Orthorhombic SrSbNO2 from first principles

SrSbNO2 was derived from SrNbNO2 (Ima2) by replacing Nb by Sb.

Method
The geometry is from HSE06 (our DFT code, 420 eV cutoff) under symmetry constraints. Single-point runs followed with G0W0@r2SCAN (VASP). Values from r2SCAN (our DFT code) follow a separate relaxation.

Computing times, on virtual CPUs of a shared Intel Xeon server
Method | k-points | One run
HSE06 (our DFT code) | 4×4×4 | 3.5 min on 1 CPU
r2SCAN (our DFT code) | 6×6×6 | 2.5 min on 1 CPU
r2SCAN (our DFT code, second run) | 6×6×6 | 80 s on 1 CPU
mBEEF (VASP) | 6×6×6 | not given
DD-RSH-CAM+SOC (our DFT code) | 3×3×3 | 5.5 min on 2 CPUs
G0W0@r2SCAN (VASP) | 3×3×3 | not given
evGW@r2SCAN (VASP) | 3×3×3 | not given
One run is the wall time to compute the 10-atom cell from scratch, at fixed geometry with those k-points, plus any analysis of its bands, orbitals and charges, which differs between methods. One run of DD-RSH-CAM+SOC (our DFT code) leaves out the run for its permittivity. Semilocal runs correct the energies, forces and stresses of HSE06 (our DFT code) for a coarse k-mesh, and a single run's time leaves them out.

The G0W0@r2SCAN k-mesh misses a band edge, which was reached by a step of 0.21 eV along the r2SCAN bands. Spin-orbit coupling is left out of the properties listed below, though the crystal holds Sb.

Properties
Method | Band gap (eV) | Formation energy (eV/atom) | Volume per atom (Å³) | Harmonic-mean electron mass (m_e)
HSE06 | 1.03 | −1.311 | 12.99 | n/a
G0W0@r2SCAN | 1.19 | n/a | n/a | n/a
r2SCAN | 0.57 | −1.509 | 13.14 | 0.862

In HSE06 the gap is indirect. evGW@r2SCAN tends to overestimate gaps. The self-consistent evGW@r2SCAN in the program VASP gives a band gap of 1.39 eV. mBEEF in the program VASP disagrees on the harmonic-mean electron mass, giving 1.096 m_e.

Stability
At 0 K, HSE06 finds it unstable, with imaginary vibration at the zone centre (down to 44i cm⁻¹).

Structure
data_SrSbNO2
_symmetry_space_group_name_H-M 'Ima2'
_symmetry_Int_Tables_number 46
_cell_length_a 8.203
_cell_length_b 5.628
_cell_length_c 5.625
_cell_angle_alpha 90
_cell_angle_beta 90
_cell_angle_gamma 90
loop_
_atom_site_label
_atom_site_fract_x
_atom_site_fract_y
_atom_site_fract_z
N1 0.75 0.1931 0.2246
O1 0 0 0.5364
O2 0.25 0.2874 0.3182
Sr1 0 0 0.0203
Sb1 0.25 0.5171 0.0277